Relaxed structures: NbWS2Te2

A uniaxial stress strained NbWS2Te2 along [1-100]. Positive strain is tensile. The atoms and the rest of the lattice relaxed, so that the only stress is the imposed one.

NbWS2Te2 (P3m1), -1% uniaxial strain along [1-100], relaxed in PBE+D3(BJ):
{"group": "Cm", "cell": {"a": 5.818, "b": 3.4, "c": 12.915, "beta": 90.06}, "sites": [["Nb", "2a", 0.1675, 0.5, 0.7774], ["S", "2a", 0.1664, 0.5, 0.1118], ["S", "2a", 0.334, 0, 0.8908], ["Te", "2a", 0.167, 0.5, 0.3721], ["Te", "2a", 0.3326, 0, 0.6232], ["W", "2a", 0.3325, 0, 0.2247]]}

NbWS2Te2 (P3m1), -0.5% uniaxial strain along [1-100], relaxed in PBE+D3(BJ):
{"group": "Cm", "cell": {"a": 5.847, "b": 3.396, "c": 12.911, "beta": 90.03}, "sites": [["Nb", "2a", 0.1664, 0.5, 0.2228], ["S", "2a", 0.1675, 0.5, 0.8878], ["S", "2a", 0.3327, 0, 0.1096], ["Te", "2a", 0.1672, 0.5, 0.6278], ["Te", "2a", 0.3326, 0, 0.3769], ["W", "2a", 0.3336, 0, 0.7751]]}

NbWS2Te2 (P3m1), +0.5% uniaxial strain along [1-100], relaxed in PBE+D3(BJ):
{"group": "Cm", "cell": {"a": 5.906, "b": 3.39, "c": 12.887, "beta": 90.03}, "sites": [["Nb", "2a", 0.3331, 0, 0.2229], ["S", "2a", 0.1661, 0.5, 0.1099], ["S", "2a", 0.3341, 0, 0.8875], ["Te", "2a", 0.166, 0.5, 0.3767], ["Te", "2a", 0.3338, 0, 0.6279], ["W", "2a", 0.1669, 0.5, 0.7751]]}

NbWS2Te2 (P3m1), +1% uniaxial strain along [1-100], relaxed in PBE+D3(BJ):
{"group": "Cm", "cell": {"a": 5.936, "b": 3.387, "c": 12.873, "beta": 90.06}, "sites": [["Nb", "2a", 0.3327, 0, 0.2228], ["S", "2a", 0.1653, 0.5, 0.11], ["S", "2a", 0.3351, 0, 0.8874], ["Te", "2a", 0.1653, 0.5, 0.3767], ["Te", "2a", 0.3344, 0, 0.628], ["W", "2a", 0.1673, 0.5, 0.7751]]}

NbWS2Te2 (P3m1), +1% uniaxial strain along [1-100], other dimensions held, relaxed in PBE+D3(BJ):
{"group": "Cm", "cell": {"a": 5.936, "b": 3.393, "c": 12.898, "beta": 90.0}, "sites": [["Nb", "2a", 0.333, 0, 0.2229], ["S", "2a", 0.1659, 0.5, 0.1104], ["S", "2a", 0.3344, 0, 0.8871], ["Te", "2a", 0.1654, 0.5, 0.3764], ["Te", "2a", 0.3343, 0, 0.6283], ["W", "2a", 0.167, 0.5, 0.775]]}
